Relaxed structures: NiTiO3

In NiTiO3, one Ti atom in 8 was replaced by Sr, Re or Ir. All runs used one cell of 40 atoms, in which the atoms and the lattice relaxed.

Sr substituting for Ti in NiTiO3 (R-3), 1 in 8, spin-polarized, not the ground state, relaxed in PBEsol:
40
Lattice="5.0675 2.9271 -4.4902 5.0672 -2.9277 4.4895 0.0006 -5.8511 -4.4875" pbc="T T T"
Ni 5.071 -2.927 -6.943
O 6.601 -3.037 -5.551
O 4.211 -4.198 -5.548
O 4.401 -1.547 -5.55
Ti 2.491 -4.457 -4.803
Ti 7.683 -4.394 -4.801
Ti 5.033 0.072 -4.806
Ti 5.071 -2.927 -4.172
O 3.209 -5.763 -3.379
O 8.355 -5.747 -3.389
O 0.988 -4.364 -3.393
O 8.458 -3.125 -3.378
O 3.546 0.103 -3.381
O 5.868 1.326 -3.393
O 5.991 -4.315 -3.255
O 3.408 -3.027 -3.252
O 5.815 -1.437 -3.252
Ni 5.033 -5.941 -2.416
Ni 7.699 -1.454 -2.415
Ni 2.479 -1.389 -2.414
Ni 2.471 -4.447 -2.024
Ni 7.687 -4.421 -2.024
Ni 5.053 0.083 -2.026
O 4.235 -7.354 -1.175
O 9.32 -1.436 -1.182
O 1.655 0.005 -1.182
O 6.621 -5.893 -1.068
O 4.118 -4.949 -1.108
O 1.73 -2.787 -1.068
O 7.3 -2.741 -1.115
O 3.792 -1.093 -1.117
O 6.86 -0.107 -1.067
Sr 5.072 -2.928 -0.97
Ti 5.104 -5.816 0.34
Ti 2.551 -1.516 0.345
Ti 7.552 -1.453 0.344
O 5.886 -4.35 1.1
O 3.434 -2.922 1.101
O 5.893 -1.52 1.099
Ni 5.07 -2.929 2.262

Re substituting for Ti in NiTiO3 (R-3), 1 in 8, spin-polarized, not the ground state, relaxed in PBEsol (doubtful):
{"group": "R3", "cell": {"a": 10.003, "c": 13.635}, "sites": [["Ni", "3a", 0, 0, 0.1453], ["Ni", "3a", 0, 0, 0.8479], ["Ni", "9b", 0.1659, 0.3335, 0.4858], ["Ni", "9b", 0.1661, 0.8308, 0.1818], ["O", "9b", 0.0049, 0.35, 0.7482], ["O", "9b", 0.0055, 0.8487, 0.7482], ["O", "9b", 0.01, 0.8258, 0.0812], ["O", "9b", 0.0146, 0.1763, 0.5856], ["O", "9b", 0.0161, 0.6775, 0.586], ["O", "9b", 0.1555, 0.0056, 0.2519], ["O", "9b", 0.1617, 0.4873, 0.5866], ["O", "9b", 0.169, 0.6746, 0.081], ["Re", "3a", 0, 0, 0.3499], ["Ti", "3a", 0, 0, 0.6446], ["Ti", "9b", 0.0021, 0.4999, 0.3556], ["Ti", "9b", 0.0041, 0.503, 0.6454]]}

Ir substituting for Ti in NiTiO3 (R-3), 1 in 8, spin-polarized, not the ground state, relaxed in PBEsol:
{"group": "R3", "cell": {"a": 9.96, "c": 13.664}, "sites": [["Ir", "3a", 0, 0, 0.3449], ["Ni", "3a", 0, 0, 0.1437], ["Ni", "3a", 0, 0, 0.8501], ["Ni", "9b", 0.1661, 0.335, 0.4871], ["Ni", "9b", 0.1667, 0.8286, 0.1804], ["O", "9b", 0.0009, 0.1565, 0.2473], ["O", "9b", 0.0018, 0.3483, 0.7485], ["O", "9b", 0.0069, 0.8493, 0.7489], ["O", "9b", 0.01, 0.8264, 0.0808], ["O", "9b", 0.0145, 0.1765, 0.5864], ["O", "9b", 0.0158, 0.6772, 0.5857], ["O", "9b", 0.1586, 0.486, 0.5878], ["O", "9b", 0.1637, 0.6759, 0.0838], ["Ti", "3a", 0, 0, 0.6457], ["Ti", "9b", 0.1642, 0.3338, 0.6892], ["Ti", "9b", 0.1678, 0.8272, 0.9795]]}
